Relaxed structures: SnS

Films of SnS with (010) faces were cut to different thicknesses. Each has the bulk's composition, and bare surfaces. The in-plane lattice was held at the bulk's, and all atoms relaxed.

The (010) surface of SnS (Pnma), 6.0 Å film, relaxed in PBE (GPAW):
12
Lattice="4.4414 0 0 0 11.4577 0 0 0 17.0225" pbc="T T F"
S 2.235 1.763 6.614
S 4.427 7.492 6.614
Sn 2.27 4.184 6.669
Sn 4.393 9.913 6.669
Sn 0.342 1.476 8.511
S 0.073 4.142 8.511
Sn 1.879 7.205 8.511
S 2.148 9.871 8.511
S 2.235 1.763 10.409
Sn 2.27 4.184 10.354
S 4.427 7.492 10.409
Sn 4.393 9.913 10.354
